Tetragonal La2FeGa8 from first principles

The starting structure is that of Ho2CoGa8 (P4/mmm), with Co replaced by Fe, and Ho replaced by La.

VASP relaxed the atoms and the lattice in PBE, with PBE PAW potentials (Fe_pv, Ga_d, La), a 520 eV cutoff, Gaussian smearing of 0.1 eV and 4×4×2 k-points along the computed cell's own vectors. The spins are collinear and spin–orbit coupling is left out, so no moment has an orbital part. An atom's moment is the part within a sphere round it, so the atoms' moments needn't add up to the cell's. In a test, such moments on V to Ni lay typically 0.2 to 0.4 μB from measured ordered moments. In a test, a search of spin orders like the one below ended with antiparallel spins for three in four known antiferromagnets, and with parallel ones for seven in eight ferromagnets.

Computing times, on virtual CPUs of a shared Intel Xeon server
Method | k-points | Work | Runs | Total CPU time
PBE (VASP) | 4×4×2 | 1 cell of 22 atoms, relaxed | 10 | 15 h
A total includes any relaxation, mostly from another method's geometry, and further runs for band edges, spin states, other properties or references, whose cells and meshes can differ.

The PBE formation energy is against the pure elements, each relaxed by the same method, and has no fitted corrections. In a test on known compounds, such values lay typically 0.05 eV per atom from measured enthalpies, and over 0.18 in one case of ten. It doesn't show whether the crystal is stable against other compounds.

The crystal is tetragonal (P4/mmm). Its 22-atom cell in POSCAR format:
La2FeGa8
1.0
-4.3866 -4.3866 0
-4.3866 4.3866 0
0 0 -11.6545
Fe Ga La
2 16 4
Direct
0 0 0
0.5 0.5 0
0.75 0.75 0.5
0.75 0.75 0.1105
0.75 0.25 0.5
0.75 0.25 0.1105
0.5 0 0.7008
0.5 0 0.2992
0.75 0.25 0.8895
0.75 0.75 0.8895
0.25 0.25 0.5
0.25 0.25 0.1105
0.25 0.75 0.5
0.25 0.75 0.1105
0 0.5 0.7008
0 0.5 0.2992
0.25 0.75 0.8895
0.25 0.25 0.8895
0 0 0.3013
0 0 0.6987
0.5 0.5 0.3013
0.5 0.5 0.6987

Spin moments in μB, in the same order of atoms:
PBE: 1.41 −1.41 0.00 0.00 0.00 0.00 0.00 0.00 0.00 0.00 0.00 0.00 0.00 0.00 0.00 0.00 0.00 0.00 0.01 0.01 −0.01 −0.01

Property | Method and value
Net spin moment of the 22-atom cell | PBE gives 0.00 μB
Formation energy | PBE gives −0.401 eV/atom
Volume | PBE gives 20.39 Å³ per atom

In PBE the state given has antiparallel spins that cancel, and no gap or one of under 0.1 eV. Its spins started with sizes of 3 μB on Fe. The cell was doubled to hold this order. The crystal was first relaxed from a start with parallel spins, and two other patterns of signs were then tried at that geometry. The lower lay 40 meV per atom of Fe below the first state, so it was relaxed in its turn and is the one given. The first had parallel spins, with a net moment of 0.17 μB for this cell. An order that wasn't tried may lie lower. The relaxation kept the symmetry of the atoms and their starting spins. Any distortions of under 0.02 Å were then averaged out.